Relaxed structures: Ba5InSi2

In Ba5InSi2, one In atom in 4 was replaced by Al or Cd. All runs used one cell of 32 atoms, in which the atoms and the lattice relaxed.

Ba5InSi2 (Fmmm), relaxed in r2SCAN:
{"group": "Fmmm", "cell": {"a": 12.196, "b": 12.201, "c": 17.421}, "sites": [["Ba", "8e", 0.25, 0.25, 0], ["Ba", "16m", 0, 0.1793, 0.3644], ["Ba", "16n", 0.1793, 0, 0.1356], ["In", "8f", 0.25, 0.25, 0.25], ["Si", "8g", 0.1, 0, 0.5], ["Si", "8h", 0, 0.1, 0]]}

Ba5InSi2 (Fmmm), relaxed in PBEsol:
{"group": "Fmmm", "cell": {"a": 11.946, "b": 11.952, "c": 17.078}, "sites": [["Ba", "8e", 0.25, 0.25, 0], ["Ba", "16m", 0, 0.1782, 0.3628], ["Ba", "16n", 0.1781, 0, 0.1372], ["In", "8f", 0.25, 0.25, 0.25], ["Si", "8g", 0.1012, 0, 0.5], ["Si", "8h", 0, 0.1012, 0]]}

Ba5InSi2 (Fmmm), relaxed in r2SCAN+SOC:
{"group": "Fmmm", "cell": {"a": 12.202, "b": 12.206, "c": 17.397}, "sites": [["Ba", "8e", 0.25, 0.25, 0], ["Ba", "16m", 0, 0.1793, 0.3644], ["Ba", "16n", 0.1793, 0, 0.1356], ["In", "8f", 0.25, 0.25, 0.25], ["Si", "8g", 0.1, 0, 0.5], ["Si", "8h", 0, 0.1, 0]]}

Ba5InSi2 (Fmmm), relaxed in HSE06:
{"group": "Fmmm", "cell": {"a": 12.209, "b": 12.215, "c": 17.496}, "sites": [["Ba", "8e", 0.25, 0.25, 0], ["Ba", "16m", 0, 0.1774, 0.3658], ["Ba", "16n", 0.1774, 0, 0.1342], ["In", "8f", 0.25, 0.25, 0.25], ["Si", "8g", 0.1006, 0, 0.5], ["Si", "8h", 0, 0.1006, 0]]}

Al substituting for In in Ba5InSi2 (Fmmm), 1 in 4, relaxed in r2SCAN:
{"group": "C222", "cell": {"a": 12.19, "b": 17.38, "c": 12.186}, "sites": [["Al", "2a", 0, 0, 0], ["Ba", "4g", 0, 0.2548, 0], ["Ba", "4h", 0, 0.2462, 0.5], ["Ba", "8l", 0.0704, 0.1139, 0.2472], ["Ba", "8l", 0.0705, 0.3857, 0.2514], ["Ba", "8l", 0.247, 0.1137, 0.9292], ["Ba", "8l", 0.2487, 0.3855, 0.5703], ["In", "2b", 0, 0.5, 0], ["In", "2c", 0, 0.5, 0.5], ["In", "2d", 0, 0, 0.5], ["Si", "4k", 0.25, 0.25, 0.1497], ["Si", "4k", 0.25, 0.25, 0.3497], ["Si", "8l", 0.15, 0.2501, 0.7501]]}

Al substituting for In in Ba5InSi2 (Fmmm), 1 in 4, relaxed in PBEsol:
{"group": "C222", "cell": {"a": 11.934, "b": 17.045, "c": 11.928}, "sites": [["Al", "2a", 0, 0, 0], ["Ba", "4g", 0, 0.2555, 0], ["Ba", "4h", 0, 0.2456, 0.5], ["Ba", "8l", 0.0715, 0.1121, 0.2467], ["Ba", "8l", 0.0716, 0.3874, 0.2517], ["Ba", "8l", 0.2465, 0.1121, 0.9285], ["Ba", "8l", 0.2485, 0.3873, 0.5717], ["In", "2b", 0, 0.5, 0], ["In", "2c", 0, 0.5, 0.5], ["In", "2d", 0, 0, 0.5], ["Si", "4k", 0.25, 0.25, 0.1485], ["Si", "4k", 0.25, 0.25, 0.351], ["Si", "8l", 0.1488, 0.2502, 0.7503]]}

Al substituting for In in Ba5InSi2 (Fmmm), 1 in 4, relaxed in r2SCAN+SOC:
{"group": "C222", "cell": {"a": 12.191, "b": 17.369, "c": 12.188}, "sites": [["Al", "2a", 0, 0, 0], ["Ba", "4g", 0, 0.2545, 0], ["Ba", "4h", 0, 0.2465, 0.5], ["Ba", "8l", 0.0704, 0.3858, 0.2514], ["Ba", "8l", 0.0705, 0.1137, 0.2473], ["Ba", "8l", 0.2471, 0.1138, 0.9297], ["Ba", "8l", 0.2488, 0.3858, 0.5708], ["In", "2b", 0, 0.5, 0], ["In", "2c", 0, 0.5, 0.5], ["In", "2d", 0, 0, 0.5], ["Si", "4k", 0.25, 0.25, 0.1498], ["Si", "4k", 0.25, 0.25, 0.3498], ["Si", "8l", 0.15, 0.2501, 0.7503]]}

Al substituting for In in Ba5InSi2 (Fmmm), 1 in 4, relaxed in HSE06:
{"group": "C222", "cell": {"a": 12.204, "b": 17.431, "c": 12.199}, "sites": [["Al", "2a", 0, 0, 0], ["Ba", "4g", 0, 0.2547, 0], ["Ba", "4h", 0, 0.2465, 0.5], ["Ba", "8l", 0.0721, 0.115, 0.247], ["Ba", "8l", 0.0724, 0.3844, 0.2515], ["Ba", "8l", 0.2467, 0.115, 0.9279], ["Ba", "8l", 0.2488, 0.3843, 0.5724], ["In", "2b", 0, 0.5, 0], ["In", "2c", 0, 0.5, 0.5], ["In", "2d", 0, 0, 0.5], ["Si", "4k", 0.25, 0.25, 0.1492], ["Si", "4k", 0.25, 0.25, 0.3503], ["Si", "8l", 0.1494, 0.2501, 0.7503]]}

Cd substituting for In in Ba5InSi2 (Fmmm), 1 in 4, relaxed in r2SCAN:
{"group": "C222", "cell": {"a": 12.203, "b": 17.465, "c": 12.199}, "sites": [["Ba", "4g", 0, 0.2557, 0], ["Ba", "4h", 0, 0.2537, 0.5], ["Ba", "8l", 0.0707, 0.1172, 0.2505], ["Ba", "8l", 0.0725, 0.3868, 0.2506], ["Ba", "8l", 0.2482, 0.116, 0.9278], ["Ba", "8l", 0.2486, 0.1147, 0.5711], ["Cd", "2a", 0, 0, 0], ["In", "2b", 0, 0.5, 0], ["In", "2c", 0, 0.5, 0.5], ["In", "2d", 0, 0, 0.5], ["Si", "4k", 0.25, 0.25, 0.1489], ["Si", "4k", 0.25, 0.25, 0.3495], ["Si", "8l", 0.1496, 0.2508, 0.75]]}

Cd substituting for In in Ba5InSi2 (Fmmm), 1 in 4, relaxed in PBEsol:
{"group": "C222", "cell": {"a": 11.949, "b": 17.103, "c": 11.942}, "sites": [["Ba", "4g", 0, 0.2579, 0], ["Ba", "4h", 0, 0.252, 0.5], ["Ba", "8l", 0.0719, 0.1149, 0.2491], ["Ba", "8l", 0.0734, 0.3885, 0.2511], ["Ba", "8l", 0.2468, 0.1138, 0.927], ["Ba", "8l", 0.2491, 0.113, 0.5721], ["Cd", "2a", 0, 0, 0], ["In", "2b", 0, 0.5, 0], ["In", "2c", 0, 0.5, 0.5], ["In", "2d", 0, 0, 0.5], ["Si", "4k", 0.25, 0.25, 0.1477], ["Si", "4k", 0.25, 0.25, 0.3506], ["Si", "8l", 0.1485, 0.2509, 0.7501]]}

Cd substituting for In in Ba5InSi2 (Fmmm), 1 in 4, relaxed in r2SCAN+SOC:
{"group": "C222", "cell": {"a": 12.201, "b": 17.457, "c": 12.198}, "sites": [["Ba", "4g", 0, 0.2555, 0], ["Ba", "4h", 0, 0.2538, 0.5], ["Ba", "8l", 0.0707, 0.117, 0.2505], ["Ba", "8l", 0.0725, 0.3869, 0.2505], ["Ba", "8l", 0.2482, 0.1159, 0.9282], ["Ba", "8l", 0.2485, 0.1144, 0.5715], ["Cd", "2a", 0, 0, 0], ["In", "2b", 0, 0.5, 0], ["In", "2c", 0, 0.5, 0.5], ["In", "2d", 0, 0, 0.5], ["Si", "4k", 0.25, 0.25, 0.149], ["Si", "4k", 0.25, 0.25, 0.3498], ["Si", "8l", 0.1496, 0.2508, 0.7501]]}

Cd substituting for In in Ba5InSi2 (Fmmm), 1 in 4, relaxed in HSE06:
{"group": "C222", "cell": {"a": 12.228, "b": 17.534, "c": 12.229}, "sites": [["Ba", "4g", 0, 0.2525, 0], ["Ba", "4h", 0, 0.2552, 0.5], ["Ba", "8l", 0.0723, 0.1191, 0.2521], ["Ba", "8l", 0.0738, 0.3854, 0.2497], ["Ba", "8l", 0.2482, 0.116, 0.5726], ["Ba", "8l", 0.2498, 0.3821, 0.9261], ["Cd", "2a", 0, 0, 0], ["In", "2b", 0, 0.5, 0], ["In", "2c", 0, 0.5, 0.5], ["In", "2d", 0, 0, 0.5], ["Si", "4k", 0.25, 0.25, 0.1482], ["Si", "4k", 0.25, 0.25, 0.3501], ["Si", "8l", 0.149, 0.2505, 0.7498]]}
